Relaxed structures: BeHgGe2P4

The Be and Ge atoms of BeHgGe2P4 were arranged in different patterns on the sites that they share. All patterns used one cell of 16 atoms with 6 of these sites, and the atoms and the lattice relaxed.

BeHgGe2P4 (C2), relaxed in HSE06 (VASP):
{"group": "C2", "cell": {"a": 7.672, "b": 10.724, "c": 5.425, "beta": 134.99}, "sites": [["Be", "2a", 0, 0, 0], ["Ge", "2a", 0, 0.5, 0], ["Ge", "2b", 0, 0.75, 0.5], ["Hg", "2b", 0, 0.2499, 0.5], ["P", "4c", 0.2243, 0.8855, 0.4776], ["P", "4c", 0.2465, 0.6146, 0.9707]]}

BeHgGe2P4 (C2), relaxed in PBEsol (VASP):
{"group": "C2", "cell": {"a": 7.649, "b": 10.699, "c": 5.41, "beta": 134.98}, "sites": [["Be", "2a", 0, 0.0001, 0], ["Ge", "2a", 0, 0.5, 0], ["Ge", "2b", 0, 0.7501, 0.5], ["Hg", "2b", 0, 0.2498, 0.5], ["P", "4c", 0.2239, 0.8856, 0.9733], ["P", "4c", 0.2491, 0.6144, 0.5252]]}

BeHgGe2P4 (C2), relaxed in r2SCAN (VASP):
{"group": "C2", "cell": {"a": 7.686, "b": 10.73, "c": 5.435, "beta": 134.99}, "sites": [["Be", "2a", 0, 0.0001, 0], ["Ge", "2a", 0, 0.4999, 0], ["Ge", "2b", 0, 0.75, 0.5], ["Hg", "2b", 0, 0.2499, 0.5], ["P", "4c", 0.2245, 0.8853, 0.9711], ["P", "4c", 0.2463, 0.6147, 0.5217]]}

BeHgGe2P4 (Fmm2), relaxed in HSE06 (VASP):
{"group": "Fmm2", "cell": {"a": 7.619, "b": 7.62, "c": 10.797}, "sites": [["Be", "4a", 0, 0, 0.2499], ["Ge", "8b", 0.25, 0.25, 0], ["Hg", "4a", 0, 0, 0.7502], ["P", "8c", 0, 0.223, 0.373], ["P", "8d", 0.2231, 0, 0.1269]]}

BeHgGe2P4 (Fmm2), relaxed in PBEsol (VASP):
{"group": "Fmm2", "cell": {"a": 7.614, "b": 7.617, "c": 10.731}, "sites": [["Be", "4a", 0, 0, 0.2502], ["Ge", "8b", 0.25, 0.25, 0], ["Hg", "4a", 0, 0, 0.7497], ["P", "8c", 0, 0.2229, 0.3718], ["P", "8d", 0.2226, 0, 0.1283]]}

BeHgGe2P4 (Fmm2), relaxed in r2SCAN (VASP):
{"group": "Fmm2", "cell": {"a": 7.633, "b": 7.636, "c": 10.804}, "sites": [["Be", "4a", 0, 0, 0.2501], ["Ge", "8b", 0.25, 0.25, 0], ["Hg", "4a", 0, 0, 0.7498], ["P", "8c", 0, 0.2235, 0.373], ["P", "8d", 0.2233, 0, 0.127]]}

BeHgGe2P4 (Aem2), relaxed in PBEsol (VASP):
{"group": "Aem2", "cell": {"a": 7.667, "b": 7.682, "c": 10.66}, "sites": [["Be", "4a", 0, 0, 0.4902], ["Ge", "4b", 0.5, 0, 0.0081], ["Ge", "4c", 0.2409, 0.25, 0.2511], ["Hg", "4c", 0.2298, 0.25, 0.7499], ["P", "4c", 0.0198, 0.25, 0.3962], ["P", "4c", 0.4928, 0.25, 0.376], ["P", "8d", 0.2336, 0.0138, 0.1142]]}

BeHgGe2P4 (Aem2), relaxed in r2SCAN (VASP):
{"group": "Aem2", "cell": {"a": 7.711, "b": 7.708, "c": 10.702}, "sites": [["Be", "4a", 0, 0, 0.4901], ["Ge", "4b", 0.5, 0, 0.0082], ["Ge", "4c", 0.242, 0.25, 0.2512], ["Hg", "4c", 0.2296, 0.25, 0.7499], ["P", "4c", 0.0208, 0.25, 0.3945], ["P", "4c", 0.4916, 0.25, 0.377], ["P", "8d", 0.2361, 0.0149, 0.1146]]}

BeHgGe2P4 (Ama2), relaxed in PBEsol (VASP):
{"group": "Ama2", "cell": {"a": 7.67, "b": 7.663, "c": 10.657}, "sites": [["Be", "4a", 0, 0, 0.0059], ["Ge", "4a", 0, 0, 0.4957], ["Ge", "4b", 0.25, 0.234, 0.2489], ["Hg", "4b", 0.25, 0.2766, 0.7504], ["P", "4b", 0.25, 0.0189, 0.0999], ["P", "4b", 0.25, 0.4922, 0.1284], ["P", "8c", 0.0136, 0.2642, 0.3854]]}

BeHgGe2P4 (Ama2), relaxed in r2SCAN (VASP):
{"group": "Ama2", "cell": {"a": 7.693, "b": 7.708, "c": 10.7}, "sites": [["Be", "4a", 0, 0, 0.0065], ["Ge", "4a", 0, 0, 0.4953], ["Ge", "4b", 0.25, 0.2337, 0.249], ["Hg", "4b", 0.25, 0.2753, 0.7498], ["P", "4b", 0.25, 0.0193, 0.1014], ["P", "4b", 0.25, 0.49, 0.1275], ["P", "8c", 0.0146, 0.2621, 0.3852]]}
